Relaxed structures: AgAuSn8

Biaxial strain was applied to AgAuSn8 in the (100) plane. Positive strain is tensile. Indices refer to the conventional cell of the ordered crystal (C222). The atoms and the rest of the lattice relaxed, so that the only stress is the imposed one.

AgAuSn8 (C222), relaxed in optB88-vdW (VASP):
{"group": "C222", "cell": {"a": 6.585, "b": 12.158, "c": 6.61}, "sites": [["Ag", "2a", 0, 0, 0], ["Au", "2c", 0, 0.5, 0.5], ["Sn", "8l", 0.1653, 0.3681, 0.1702], ["Sn", "8l", 0.167, 0.1319, 0.6689]]}

AgAuSn8 (C222), relaxed in vdW-DF-cx (SIESTA):
{"group": "C222", "cell": {"a": 6.577, "b": 11.794, "c": 6.645}, "sites": [["Ag", "2a", 0, 0, 0], ["Au", "2c", 0, 0.5, 0.5], ["Sn", "8l", 0.1609, 0.3697, 0.1679], ["Sn", "8l", 0.1621, 0.1304, 0.6672]]}

AgAuSn8 (C222), -2% biaxial strain in the (100) plane, relaxed in r2SCAN (our DFT code):
{"group": "C222", "cell": {"a": 6.646, "b": 11.909, "c": 6.382}, "sites": [["Ag", "2a", 0, 0, 0], ["Au", "2c", 0, 0.5, 0.5], ["Sn", "8l", 0.167, 0.3679, 0.1648], ["Sn", "8l", 0.1693, 0.1322, 0.6639]]}

AgAuSn8 (C222), -2% biaxial strain in the (100) plane, relaxed in PBEsol (our DFT code):
{"group": "C222", "cell": {"a": 6.654, "b": 11.443, "c": 6.431}, "sites": [["Ag", "2a", 0, 0, 0], ["Au", "2c", 0, 0.5, 0.5], ["Sn", "8l", 0.1609, 0.3698, 0.1645], ["Sn", "8l", 0.1621, 0.1302, 0.6643]]}

AgAuSn8 (C222), -2% biaxial strain in the (100) plane, relaxed in BEEF-vdW (VASP) (doubtful: it relaxed to a cell whose proportions differ from the given one's by over 8%):
{"group": "C222", "cell": {"a": 6.928, "b": 11.626, "c": 6.73}, "sites": [["Ag", "2a", 0, 0, 0], ["Au", "2c", 0, 0.5, 0.5], ["Sn", "8l", 0.1582, 0.3719, 0.1635], ["Sn", "8l", 0.1606, 0.1282, 0.6618]]}

AgAuSn8 (C222), -2% biaxial strain in the (100) plane, relaxed in r2SCAN+SOC (our DFT code):
{"group": "C222", "cell": {"a": 6.643, "b": 11.89, "c": 6.375}, "sites": [["Ag", "2a", 0, 0, 0], ["Au", "2c", 0, 0.5, 0.5], ["Sn", "8l", 0.1665, 0.3681, 0.1648], ["Sn", "8l", 0.1693, 0.132, 0.6634]]}

AgAuSn8 (C222), -2% biaxial strain in the (100) plane, relaxed in HSE06 (our DFT code):
{"group": "C222", "cell": {"a": 6.712, "b": 11.471, "c": 6.486}, "sites": [["Ag", "2a", 0, 0, 0], ["Au", "2c", 0, 0.5, 0.5], ["Sn", "8l", 0.1596, 0.3698, 0.1643], ["Sn", "8l", 0.1621, 0.1302, 0.6628]]}

AgAuSn8 (C222), -1% biaxial strain in the (100) plane, relaxed in r2SCAN (our DFT code):
{"group": "C222", "cell": {"a": 6.546, "b": 12.031, "c": 6.447}, "sites": [["Ag", "2a", 0, 0, 0], ["Au", "2c", 0, 0.5, 0.5], ["Sn", "8l", 0.1675, 0.3674, 0.1679], ["Sn", "8l", 0.1696, 0.1327, 0.6667]]}

AgAuSn8 (C222), -1% biaxial strain in the (100) plane, relaxed in PBEsol (our DFT code):
{"group": "C222", "cell": {"a": 6.582, "b": 11.559, "c": 6.496}, "sites": [["Ag", "2a", 0, 0, 0], ["Au", "2c", 0, 0.5, 0.5], ["Sn", "8l", 0.1611, 0.3699, 0.166], ["Sn", "8l", 0.1622, 0.1302, 0.6656]]}

AgAuSn8 (C222), -1% biaxial strain in the (100) plane, relaxed in BEEF-vdW (VASP) (doubtful: it relaxed to a cell whose proportions differ from the given one's by over 8%):
{"group": "C222", "cell": {"a": 6.827, "b": 11.745, "c": 6.798}, "sites": [["Ag", "2a", 0, 0, 0], ["Au", "2c", 0, 0.5, 0.5], ["Sn", "8l", 0.158, 0.3718, 0.1654], ["Sn", "8l", 0.1605, 0.1283, 0.6636]]}

AgAuSn8 (C222), -1% biaxial strain in the (100) plane, relaxed in r2SCAN+SOC (our DFT code):
{"group": "C222", "cell": {"a": 6.552, "b": 12.011, "c": 6.44}, "sites": [["Ag", "2a", 0, 0, 0], ["Au", "2c", 0, 0.5, 0.5], ["Sn", "8l", 0.167, 0.3677, 0.1678], ["Sn", "8l", 0.1697, 0.1324, 0.6659]]}

AgAuSn8 (C222), -1% biaxial strain in the (100) plane, relaxed in HSE06 (our DFT code):
{"group": "C222", "cell": {"a": 6.65, "b": 11.588, "c": 6.552}, "sites": [["Ag", "2a", 0, 0, 0], ["Au", "2c", 0, 0.5, 0.5], ["Sn", "8l", 0.1599, 0.3699, 0.1655], ["Sn", "8l", 0.1625, 0.1301, 0.6638]]}

AgAuSn8 (C222), +1% biaxial strain in the (100) plane, relaxed in r2SCAN (our DFT code):
{"group": "C222", "cell": {"a": 6.422, "b": 12.274, "c": 6.577}, "sites": [["Ag", "2a", 0, 0, 0], ["Au", "2c", 0, 0.5, 0.5], ["Sn", "8l", 0.1686, 0.3672, 0.1719], ["Sn", "8l", 0.1709, 0.133, 0.6696]]}

AgAuSn8 (C222), +1% biaxial strain in the (100) plane, relaxed in PBEsol (our DFT code):
{"group": "C222", "cell": {"a": 6.447, "b": 11.793, "c": 6.628}, "sites": [["Ag", "2a", 0, 0, 0], ["Au", "2c", 0, 0.5, 0.5], ["Sn", "8l", 0.161, 0.3696, 0.1695], ["Sn", "8l", 0.1622, 0.1305, 0.6684]]}

AgAuSn8 (C222), +1% biaxial strain in the (100) plane, relaxed in BEEF-vdW (VASP) (doubtful: it relaxed to a cell whose proportions differ from the given one's by over 8%):
{"group": "C222", "cell": {"a": 6.673, "b": 11.982, "c": 6.936}, "sites": [["Ag", "2a", 0, 0, 0], ["Au", "2c", 0, 0.5, 0.5], ["Sn", "8l", 0.1573, 0.3713, 0.1691], ["Sn", "8l", 0.16, 0.1285, 0.6666]]}

AgAuSn8 (C222), +1% biaxial strain in the (100) plane, relaxed in r2SCAN+SOC (our DFT code):
{"group": "C222", "cell": {"a": 6.423, "b": 12.254, "c": 6.571}, "sites": [["Ag", "2a", 0, 0, 0], ["Au", "2c", 0, 0.5, 0.5], ["Sn", "8l", 0.1683, 0.3674, 0.1719], ["Sn", "8l", 0.1711, 0.1327, 0.669]]}

AgAuSn8 (C222), +1% biaxial strain in the (100) plane, relaxed in HSE06 (our DFT code):
{"group": "C222", "cell": {"a": 6.52, "b": 11.822, "c": 6.685}, "sites": [["Ag", "2a", 0, 0, 0], ["Au", "2c", 0, 0.5, 0.5], ["Sn", "8l", 0.1595, 0.3696, 0.169], ["Sn", "8l", 0.162, 0.1305, 0.6663]]}

AgAuSn8 (C222), +2% biaxial strain in the (100) plane, relaxed in r2SCAN (our DFT code):
{"group": "C222", "cell": {"a": 6.365, "b": 12.395, "c": 6.642}, "sites": [["Ag", "2a", 0, 0, 0], ["Au", "2c", 0, 0.5, 0.5], ["Sn", "8l", 0.1694, 0.367, 0.174], ["Sn", "8l", 0.1716, 0.1333, 0.6709]]}

AgAuSn8 (C222), +2% biaxial strain in the (100) plane, relaxed in PBEsol (our DFT code):
{"group": "C222", "cell": {"a": 6.391, "b": 11.91, "c": 6.693}, "sites": [["Ag", "2a", 0, 0, 0], ["Au", "2c", 0, 0.5, 0.5], ["Sn", "8l", 0.1612, 0.3693, 0.1715], ["Sn", "8l", 0.1626, 0.1308, 0.6697]]}

AgAuSn8 (C222), +2% biaxial strain in the (100) plane, relaxed in optB88-vdW (VASP):
{"group": "C222", "cell": {"a": 6.471, "b": 12.398, "c": 6.743}, "sites": [["Ag", "2a", 0, 0, 0], ["Au", "2c", 0, 0.5, 0.5], ["Sn", "8l", 0.1661, 0.3679, 0.1736], ["Sn", "8l", 0.1681, 0.1321, 0.6711]]}

AgAuSn8 (C222), +2% biaxial strain in the (100) plane, relaxed in BEEF-vdW (VASP) (doubtful: it relaxed to a cell whose proportions differ from the given one's by over 8%):
{"group": "C222", "cell": {"a": 6.615, "b": 12.101, "c": 7.004}, "sites": [["Ag", "2a", 0, 0, 0], ["Au", "2c", 0, 0.5, 0.5], ["Sn", "8l", 0.1569, 0.371, 0.1711], ["Sn", "8l", 0.1601, 0.1287, 0.6679]]}

AgAuSn8 (C222), +2% biaxial strain in the (100) plane, relaxed in r2SCAN+SOC (our DFT code):
{"group": "C222", "cell": {"a": 6.368, "b": 12.375, "c": 6.636}, "sites": [["Ag", "2a", 0, 0, 0], ["Au", "2c", 0, 0.5, 0.5], ["Sn", "8l", 0.1691, 0.3673, 0.1739], ["Sn", "8l", 0.1719, 0.1329, 0.6702]]}

AgAuSn8 (C222), +2% biaxial strain in the (100) plane, relaxed in HSE06 (our DFT code):
{"group": "C222", "cell": {"a": 6.463, "b": 11.939, "c": 6.751}, "sites": [["Ag", "2a", 0, 0, 0], ["Au", "2c", 0, 0.5, 0.5], ["Sn", "8l", 0.1594, 0.3693, 0.1712], ["Sn", "8l", 0.1621, 0.1307, 0.6679]]}

AgAuSn8 (C222), +2% biaxial strain in the (100) plane, relaxed in vdW-DF-cx (SIESTA):
{"group": "C222", "cell": {"a": 6.465, "b": 12.02, "c": 6.781}, "sites": [["Ag", "2a", 0, 0, 0], ["Au", "2c", 0, 0.5, 0.5], ["Sn", "8l", 0.1603, 0.3694, 0.1711], ["Sn", "8l", 0.162, 0.1306, 0.6696]]}

AgAuSn8 (C222), +2% biaxial strain in the (100) plane, other dimensions held, relaxed in r2SCAN (our DFT code):
{"group": "C222", "cell": {"a": 6.479, "b": 12.395, "c": 6.642}, "sites": [["Ag", "2a", 0, 0, 0], ["Au", "2c", 0, 0.5, 0.5], ["Sn", "8l", 0.1697, 0.3677, 0.1728], ["Sn", "8l", 0.1727, 0.1324, 0.6695]]}

AgAuSn8 (C222), +2% biaxial strain in the (100) plane, other dimensions held, relaxed in PBEsol (our DFT code):
{"group": "C222", "cell": {"a": 6.509, "b": 11.91, "c": 6.693}, "sites": [["Ag", "2a", 0, 0, 0], ["Au", "2c", 0, 0.5, 0.5], ["Sn", "8l", 0.1618, 0.3705, 0.1697], ["Sn", "8l", 0.1636, 0.1295, 0.6679]]}

AgAuSn8 (C222), +2% biaxial strain in the (100) plane, other dimensions held, relaxed in BEEF-vdW (VASP) (doubtful: it relaxed to a cell whose proportions differ from the given one's by over 8%):
{"group": "C222", "cell": {"a": 6.735, "b": 12.101, "c": 7.004}, "sites": [["Ag", "2a", 0, 0, 0], ["Au", "2c", 0, 0.5, 0.5], ["Sn", "8l", 0.1578, 0.3725, 0.169], ["Sn", "8l", 0.1615, 0.1272, 0.6658]]}

AgAuSn8 (C222), +2% biaxial strain in the (100) plane, other dimensions held, relaxed in r2SCAN+SOC (our DFT code):
{"group": "C222", "cell": {"a": 6.48, "b": 12.375, "c": 6.636}, "sites": [["Ag", "2a", 0, 0, 0], ["Au", "2c", 0, 0.5, 0.5], ["Sn", "8l", 0.1694, 0.368, 0.1729], ["Sn", "8l", 0.173, 0.1321, 0.669]]}

AgAuSn8 (C222), +2% biaxial strain in the (100) plane, other dimensions held, relaxed in HSE06 (our DFT code):
{"group": "C222", "cell": {"a": 6.584, "b": 11.939, "c": 6.751}, "sites": [["Ag", "2a", 0, 0, 0], ["Au", "2c", 0, 0.5, 0.5], ["Sn", "8l", 0.1601, 0.3707, 0.1693], ["Sn", "8l", 0.1634, 0.1292, 0.6659]]}
